Relaxed structures: CaPdAlGe

In CaPdAlGe, a fraction x of the Pd atoms was replaced by Au. Every composition used one cell of 16 atoms with 4 of these sites, and the atoms and the lattice relaxed.

CaPdAlGe (R3m), relaxed in r2SCAN (VASP):
{"group": "R3m", "cell": {"a": 4.283, "c": 15.757}, "sites": [["Al", "3a", 0, 0, 0.4641], ["Ca", "3a", 0, 0, 0.9971], ["Ge", "3a", 0, 0, 0.2061], ["Pd", "3a", 0, 0, 0.8057]]}

Ca4Pd3AuAl4Ge4 (R3m), relaxed in PBEsol (GPAW):
{"group": "R3m", "cell": {"a": 8.572, "c": 15.597}, "sites": [["Al", "3a", 0, 0, 0.464], ["Al", "9b", 0.1696, 0.3391, 0.7961], ["Au", "3a", 0, 0, 0.7924], ["Ca", "3a", 0, 0, 0.9946], ["Ca", "9b", 0.0032, 0.5016, 0.998], ["Ge", "3a", 0, 0, 0.209], ["Ge", "9b", 0.0044, 0.5022, 0.21], ["Pd", "9b", 0.1673, 0.3346, 0.1399]]}

Ca2PdAuAl2Ge2 (Pm), relaxed in r2SCAN (VASP):
{"group": "Pm", "cell": {"a": 5.884, "b": 4.283, "c": 7.283, "beta": 112.31}, "sites": [["Al", "1a", 0.0641, 0, 0.4596], ["Al", "1b", 0.573, 0.5, 0.9725], ["Au", "1a", 0.4134, 0, 0.7917], ["Ca", "1a", 0.0095, 0, 0.996], ["Ca", "1b", 0.5027, 0.5, 0.497], ["Ge", "1a", 0.5821, 0, 0.2147], ["Ge", "1b", 0.0751, 0.5, 0.7064], ["Pd", "1b", 0.8882, 0.5, 0.3082]]}

Ca2PdAuAl2Ge2 (Pm), relaxed in PBEsol (GPAW):
{"group": "Pm", "cell": {"a": 5.798, "b": 4.287, "c": 7.218, "beta": 111.31}, "sites": [["Al", "1a", 0.0684, 0, 0.4564], ["Al", "1b", 0.5802, 0.5, 0.9703], ["Au", "1a", 0.4097, 0, 0.7932], ["Ca", "1a", 0.0103, 0, 0.9968], ["Ca", "1b", 0.5008, 0.5, 0.4967], ["Ge", "1a", 0.5808, 0, 0.2168], ["Ge", "1b", 0.071, 0.5, 0.7068], ["Pd", "1b", 0.8867, 0.5, 0.309]]}

Ca4PdAu3Al4Ge4 (R3m), relaxed in PBEsol (GPAW):
{"group": "R3m", "cell": {"a": 8.614, "c": 15.705}, "sites": [["Al", "3a", 0, 0, 0.9684], ["Al", "9b", 0.0069, 0.5034, 0.964], ["Au", "9b", 0.0015, 0.5008, 0.2934], ["Ca", "3a", 0, 0, 0.4989], ["Ca", "9b", 0.167, 0.334, 0.8294], ["Ge", "3a", 0, 0, 0.7133], ["Ge", "9b", 0.1691, 0.3382, 0.0478], ["Pd", "3a", 0, 0, 0.3074]]}

CaAuAlGe (R3m), relaxed in r2SCAN (VASP):
{"group": "R3m", "cell": {"a": 4.29, "c": 16.164}, "sites": [["Al", "3a", 0, 0, 0.4809], ["Au", "3a", 0, 0, 0.783], ["Ca", "3a", 0, 0, 0.9954], ["Ge", "3a", 0, 0, 0.2137]]}

CaAuAlGe (R3m), relaxed in PBEsol (GPAW):
{"group": "R3m", "cell": {"a": 4.323, "c": 15.655}, "sites": [["Al", "3a", 0, 0, 0.4749], ["Au", "3a", 0, 0, 0.7868], ["Ca", "3a", 0, 0, 0.9957], ["Ge", "3a", 0, 0, 0.2156]]}
